Tetragonal Ca2AgInO4 from first principles

This crystal was modelled from Ba2AgInO4 (P4/mmm; itself made from Ba2ScCuO4 by substitution) by replacing Ba by Ca.

Method
Structure relaxed by PBE in the program VASP. Also run on that structure: the hybrid HSE06@PBE (GPAW) and r2SCAN (GPAW). Relaxed separately: the machine-learned potential SevenNet-0.

Computing times, on virtual CPUs of a shared server
Method | k-points | One run
PBE (VASP) | 6×6×3 | not given
r2SCAN (GPAW) | 6×6×3 | 24 min on 2 CPUs
HSE06@PBE (GPAW) | 4×4×2 | 3.5 min on 4 CPUs
SevenNet-0 | n/a | under 1 s on 1 CPU
One run is the wall time to compute the 8-atom cell from scratch, at fixed geometry with those k-points, plus any analysis of its bands, orbitals and charges, which differs between methods.

A machine-learned potential finds that this structure, once disturbed, distorts and gains at least 159 meV per atom.

Structure
The crystal is tetragonal (P4/mmm). Its primitive cell in POSCAR format:
Ca2AgInO4
1.0
4.0517 0 0
0 4.0517 0
0 0 8.5175
O Ag In Ca
4 1 1 2
Direct
0 0.5 0
0.5 0 0
0 0 0.7377
0 0 0.2623
0 0 0.5
0 0 0
0.5 0.5 0.8034
0.5 0.5 0.1966

Properties
Property | Method and value
Band gap (eV) | PBE gives 1.29, HSE06@PBE gives 2.60, r2SCAN gives 1.67
Formation energy (eV/atom) | PBE gives −1.682, SevenNet-0 gives −1.693
Volume per atom (Å³) | PBE gives 17.48, SevenNet-0 gives 17.58
Harmonic-mean electron mass (m_e) | PBE gives 0.340
Mean electronic permittivity | PBE gives 4.48
Highest TO phonon at Γ (cm⁻¹) | PBE gives 783, SevenNet-0 gives 787

In PBE the gap is indirect; the valence edge is mainly O p and In d; the conduction edge is mainly In s, Ag d and O s.

Stability
At 0 K, PBE finds it unstable, with imaginary vibration at the zone centre (down to 166i cm⁻¹).